Relaxed structures: PtCu3

The crystal structure of PtCu3 was changed from Pm-3m to I4/mmm or P63/mmc. The composition was held, and the atoms and the lattice relaxed within each structure's symmetry.

PtCu3 (Pm-3m), relaxed in vdW-DF2 (VASP):
{"group": "Pm-3m", "cell": {"a": 3.854}, "sites": [["Cu", "3c", 0, 0.5, 0.5], ["Pt", "1a", 0, 0, 0]]}

PtCu3 (I4/mmm), relaxed in LDA (GPAW):
{"group": "I4/mmm", "cell": {"a": 3.664, "c": 14.272}, "sites": [["Cu", "4c", 0, 0.5, 0], ["Cu", "4d", 0, 0.5, 0.25], ["Cu", "4e", 0, 0, 0.3743], ["Pt", "4e", 0, 0, 0.1248]]}

PtCu3 (I4/mmm), relaxed in vdW-DF2 (VASP):
{"group": "I4/mmm", "cell": {"a": 3.89, "c": 15.123}, "sites": [["Cu", "4c", 0, 0.5, 0], ["Cu", "4d", 0, 0.5, 0.25], ["Cu", "4e", 0, 0, 0.374], ["Pt", "4e", 0, 0, 0.1247]]}

PtCu3 (P63/mmc), relaxed in LDA (GPAW):
{"group": "P6_3/mmc", "cell": {"a": 5.143, "c": 4.18}, "sites": [["Cu", "6h", 0.1636, 0.3271, 0.75], ["Pt", "2c", "1/3", "2/3", 0.25]]}

PtCu3 (P63/mmc), relaxed in vdW-DF2 (VASP):
{"group": "P6_3/mmc", "cell": {"a": 5.458, "c": 4.438}, "sites": [["Cu", "6h", 0.1637, 0.3275, 0.75], ["Pt", "2c", "1/3", "2/3", 0.25]]}
